Ca2CuO2Cl (R-3m)

The starting structure is a calculated one, made by putting other elements into a structure from the Materials Project or the Crystallography Open Database and relaxing it with the learned potential PET-OMat.

We optimised the atoms and lattice with plane-wave r2SCAN in VASP, keeping the symmetry. We then ran the hybrid HSE06 (VASP) on the result. For comparison we relaxed it with PBEsol (VASP).

Computing times, on virtual CPUs of a shared Intel Xeon server
Method | k-points | One run
r2SCAN (VASP) | 8×8×8 | 3.6 min on 2 CPUs
PBEsol (VASP) | 8×8×8 | 1.8 min on 1 CPU
TPSS (VASP) | 8×8×8 | 11 min on 1 CPU
MGGAC (VASP) | 8×8×8 | 7.9 min on 1 CPU
M06 (VASP) | 4×4×4 | 8.4 min on 6 CPUs
HSE06 (VASP) | 4×4×4 | 5.5 min on 6 CPUs
One run is the wall time to compute the 6-atom cell from scratch, at fixed geometry with those k-points, plus any analysis of its bands, orbitals and charges, which differs between methods.

For the thermal conductivity, force constants were fitted to randomly displaced supercells, with k-meshes of their own, for the phonons' Boltzmann equation with three-phonon, four-phonon and isotope scattering. The crystal is perfect, ordered and at its 0 K volume, and conduction and scattering by electrons are left out. With r2SCAN or PBEsol, half of about 90 measured crystals came within a fifth and nine in ten within a factor of 2, not counting the softest and most anharmonic, for which no value is given. Where no program gave Born charges under r2SCAN, PBEsol's were used, which in eleven tests changed a value by up to 4%. A learned potential lacks long-range dipole forces, and is typically 10 to 25% from DFT.

The crystal is trigonal, R-3m (No. 166, hexagonal axes), with a = 3.742 Å, c = 26.978 Å. Its sites are O 6c (0, 0, 0.0671); Cl 3b (0, 0, 1/2); Ca 6c (0, 0, 0.2425); Cu 3a (0, 0, 0).

Property | r2SCAN | HSE06 | PBEsol
Band gap (eV) | 3.20 | 4.33 | 2.81
Formation energy (eV/atom) | −2.445 | n/a | −2.270
Volume per atom (Å³) | 18.17 | n/a | 17.76
Mean lattice thermal conductivity at 300 K (W/(m K)) | 6.35 | n/a | 5.48

In r2SCAN the gap is direct; the valence edge is mainly Cu d and O p; the conduction edge is mainly Ca d and Cu p.

At 0 K, r2SCAN finds no imaginary vibration at the zone centre.